Relaxed structures: LuLaIr6B4

A uniaxial stress strained LuLaIr6B4 along [0001]. Positive strain is tensile. The atoms and the rest of the lattice relaxed, so that the only stress is the imposed one.

LuLaIr6B4 (P6/mmm), -3% uniaxial strain along [0001], relaxed in PBE (VASP):
{"group": "P6/mmm", "cell": {"a": 5.533, "c": 6.183}, "sites": [["B", "2c", "1/3", "2/3", 0], ["B", "2d", "1/3", "2/3", 0.5], ["Ir", "6i", 0, 0.5, 0.2444], ["La", "1b", 0, 0, 0.5], ["Lu", "1a", 0, 0, 0]]}

LuLaIr6B4 (P6/mmm), -1.5% uniaxial strain along [0001], relaxed in PBE (VASP):
{"group": "P6/mmm", "cell": {"a": 5.5, "c": 6.279}, "sites": [["B", "2c", "1/3", "2/3", 0], ["B", "2d", "1/3", "2/3", 0.5], ["Ir", "6i", 0, 0.5, 0.244], ["La", "1b", 0, 0, 0.5], ["Lu", "1a", 0, 0, 0]]}

LuLaIr6B4 (P6/mmm), +1.5% uniaxial strain along [0001], relaxed in PBE (VASP):
{"group": "P6/mmm", "cell": {"a": 5.45, "c": 6.47}, "sites": [["B", "2c", "1/3", "2/3", 0], ["B", "2d", "1/3", "2/3", 0.5], ["Ir", "6i", 0, 0.5, 0.2436], ["La", "1b", 0, 0, 0.5], ["Lu", "1a", 0, 0, 0]]}

LuLaIr6B4 (P6/mmm), +3% uniaxial strain along [0001], relaxed in PBE (VASP):
{"group": "P6/mmm", "cell": {"a": 5.429, "c": 6.566}, "sites": [["B", "2c", "1/3", "2/3", 0], ["B", "2d", "1/3", "2/3", 0.5], ["Ir", "6i", 0, 0.5, 0.2435], ["La", "1b", 0, 0, 0.5], ["Lu", "1a", 0, 0, 0]]}

LuLaIr6B4 (P6/mmm), +3% uniaxial strain along [0001], other dimensions held, relaxed in PBE (VASP):
{"group": "P6/mmm", "cell": {"a": 5.472, "c": 6.566}, "sites": [["B", "2c", "1/3", "2/3", 0], ["B", "2d", "1/3", "2/3", 0.5], ["Ir", "6i", 0, 0.5, 0.2432], ["La", "1b", 0, 0, 0.5], ["Lu", "1a", 0, 0, 0]]}
